Relaxed structures: ZrNi2Si

The outermost plane of Ni on both faces of a (10-10) film of ZrNi2Si was replaced by Ru, Pd or Pt. The film has 24 atoms in its cell. They relaxed, at the in-plane lattice that an earlier step gave it.

A (10-10) film of ZrNi2Si, about 10 Å thick (on the ordered crystal's own axes), relaxed in PBEsol:
24
Lattice="3.9401 0 0 0 8.0524 0 0 0 22.0994" pbc="T T F"
Ni 0 4.772 6.64
Ni 0 7.307 6.64
Zr 0 2.013 6.689
Si 1.97 0.048 7.565
Si 1.97 3.978 7.565
Ni 0 0.672 8.799
Ni 0 3.354 8.799
Zr 0 6.039 8.812
Zr 1.97 2.013 9.911
Ni 1.97 4.655 9.899
Ni 1.97 7.423 9.899
Si 0 0 11.05
Si 0 4.026 11.05
Ni 1.97 0.629 12.201
Ni 1.97 3.397 12.201
Zr 1.97 6.039 12.189
Zr 0 2.013 13.287
Ni 0 4.699 13.3
Ni 0 7.38 13.3
Si 1.97 4.075 14.534
Si 1.97 8.004 14.534
Zr 0 6.039 15.41
Ni 0 0.745 15.459
Ni 0 3.281 15.459

A (10-10) film of ZrNi2Si, about 10 Å thick (on the ordered crystal's own axes), relaxed in r2SCAN:
24
Lattice="3.9401 0 0 0 8.0524 0 0 0 22.0994" pbc="T T F"
Ni 0 4.774 6.612
Ni 0 7.304 6.612
Zr 0 2.013 6.663
Si 1.97 0.047 7.543
Si 1.97 3.979 7.543
Ni 0 0.666 8.785
Ni 0 3.361 8.785
Zr 0 6.039 8.795
Zr 1.97 2.013 9.901
Ni 1.97 4.655 9.896
Ni 1.97 7.424 9.896
Si 0 0 11.05
Si 0 4.026 11.05
Ni 1.97 0.629 12.203
Ni 1.97 3.398 12.203
Zr 1.97 6.039 12.199
Zr 0 2.013 13.305
Ni 0 4.692 13.314
Ni 0 7.387 13.314
Si 1.97 4.073 14.557
Si 1.97 8.006 14.557
Zr 0 6.039 15.436
Ni 0 0.748 15.487
Ni 0 3.278 15.487

A (10-10) film of ZrNi2Si, about 10 Å thick (on the ordered crystal's own axes), with Ru for the outermost Ni, relaxed in PBEsol:
24
Lattice="3.9401 0 0 0 8.0524 0 0 0 21.8161" pbc="T T F"
Ru 0 4.717 6.336
Ru 0 7.362 6.336
Zr 0 2.013 6.472
Si 1.97 4.046 7.456
Si 1.97 8.033 7.456
Zr 0 6.039 8.58
Ni 0 0.696 8.665
Ni 0 3.33 8.665
Zr 1.97 2.013 9.776
Ni 1.97 4.662 9.767
Ni 1.97 7.417 9.767
Si 0 0 10.908
Si 0 4.026 10.908
Ni 1.97 0.635 12.05
Ni 1.97 3.391 12.05
Zr 1.97 6.039 12.04
Zr 0 2.013 13.236
Ni 0 4.722 13.151
Ni 0 7.356 13.151
Si 1.97 0.02 14.36
Si 1.97 4.007 14.36
Zr 0 6.039 15.344
Ru 0 0.69 15.48
Ru 0 3.336 15.48

A (10-10) film of ZrNi2Si, about 10 Å thick (on the ordered crystal's own axes), with Ru for the outermost Ni, relaxed in r2SCAN:
24
Lattice="3.9401 0 0 0 8.0524 0 0 0 21.8161" pbc="T T F"
Ru 0 4.706 6.302
Ru 0 7.372 6.302
Zr 0 2.013 6.451
Si 1.97 4.04 7.434
Si 1.97 8.038 7.434
Zr 0 6.039 8.552
Ni 0 0.688 8.656
Ni 0 3.338 8.656
Zr 1.97 2.013 9.773
Ni 1.97 4.659 9.759
Ni 1.97 7.419 9.759
Si 0 0 10.908
Si 0 4.026 10.908
Zr 1.97 6.039 12.043
Ni 1.97 0.633 12.057
Ni 1.97 3.393 12.057
Ni 0 4.715 13.16
Ni 0 7.364 13.16
Zr 0 2.013 13.264
Si 1.97 0.014 14.382
Si 1.97 4.012 14.382
Zr 0 6.039 15.365
Ru 0 0.68 15.514
Ru 0 3.346 15.514

A (10-10) film of ZrNi2Si, about 10 Å thick (on the ordered crystal's own axes), with Pd for the outermost Ni, relaxed in PBEsol:
24
Lattice="3.9401 0 0 0 8.0524 0 0 0 21.8161" pbc="T T F"
Pd 0 4.711 6.279
Pd 0 7.368 6.279
Zr 0 2.013 6.544
Si 1.97 0.125 7.459
Si 1.97 3.901 7.459
Ni 0 0.661 8.673
Ni 0 3.365 8.673
Zr 0 6.039 8.666
Ni 1.97 4.666 9.741
Ni 1.97 7.412 9.741
Zr 1.97 2.013 9.779
Si 0 0 10.908
Si 0 4.026 10.908
Zr 1.97 6.039 12.037
Ni 1.97 0.64 12.075
Ni 1.97 3.386 12.075
Zr 0 2.013 13.15
Ni 0 4.687 13.143
Ni 0 7.391 13.143
Si 1.97 4.151 14.357
Si 1.97 7.927 14.357
Zr 0 6.039 15.272
Pd 0 0.685 15.537
Pd 0 3.341 15.537

A (10-10) film of ZrNi2Si, about 10 Å thick (on the ordered crystal's own axes), with Pd for the outermost Ni, relaxed in r2SCAN:
24
Lattice="3.9401 0 0 0 8.0524 0 0 0 21.8161" pbc="T T F"
Pd 0 4.707 6.227
Pd 0 7.372 6.227
Zr 0 2.013 6.532
Si 1.97 0.121 7.443
Si 1.97 3.905 7.443
Zr 0 6.039 8.643
Ni 0 0.647 8.664
Ni 0 3.379 8.664
Ni 1.97 4.669 9.738
Ni 1.97 7.41 9.738
Zr 1.97 2.013 9.766
Si 0 0 10.908
Si 0 4.026 10.908
Ni 1.97 0.642 12.078
Ni 1.97 3.384 12.078
Zr 1.97 6.039 12.05
Zr 0 2.013 13.173
Ni 0 4.674 13.152
Ni 0 7.405 13.152
Si 1.97 4.147 14.373
Si 1.97 7.931 14.373
Zr 0 6.039 15.284
Pd 0 0.681 15.589
Pd 0 3.346 15.589

A (10-10) film of ZrNi2Si, about 10 Å thick (on the ordered crystal's own axes), with Pt for the outermost Ni, relaxed in PBEsol:
24
Lattice="3.9401 0 0 0 8.0524 0 0 0 21.8161" pbc="T T F"
Pt 0 4.739 6.327
Pt 0 7.34 6.327
Zr 0 2.013 6.487
Si 1.97 0.127 7.447
Si 1.97 3.899 7.447
Ni 0 0.694 8.681
Ni 0 3.332 8.681
Zr 0 6.039 8.692
Ni 1.97 4.651 9.732
Ni 1.97 7.427 9.732
Zr 1.97 2.013 9.786
Si 0 0 10.908
Si 0 4.026 10.908
Zr 1.97 6.039 12.03
Ni 1.97 0.625 12.084
Ni 1.97 3.401 12.084
Zr 0 2.013 13.124
Ni 0 4.72 13.135
Ni 0 7.358 13.135
Si 1.97 4.153 14.369
Si 1.97 7.925 14.369
Zr 0 6.039 15.329
Pt 0 0.713 15.489
Pt 0 3.314 15.489

A (10-10) film of ZrNi2Si, about 10 Å thick (on the ordered crystal's own axes), with Pt for the outermost Ni, relaxed in r2SCAN:
24
Lattice="3.9401 0 0 0 8.0524 0 0 0 21.8161" pbc="T T F"
Pt 0 4.737 6.292
Pt 0 7.341 6.292
Zr 0 2.013 6.463
Si 1.97 0.123 7.427
Si 1.97 3.904 7.427
Ni 0 0.686 8.67
Ni 0 3.34 8.67
Zr 0 6.039 8.677
Ni 1.97 4.651 9.726
Ni 1.97 7.427 9.726
Zr 1.97 2.013 9.776
Si 0 0 10.908
Si 0 4.026 10.908
Zr 1.97 6.039 12.04
Ni 1.97 0.625 12.09
Ni 1.97 3.401 12.09
Zr 0 2.013 13.139
Ni 0 4.712 13.146
Ni 0 7.366 13.146
Si 1.97 4.149 14.389
Si 1.97 7.93 14.389
Zr 0 6.039 15.353
Pt 0 0.711 15.524
Pt 0 3.315 15.524
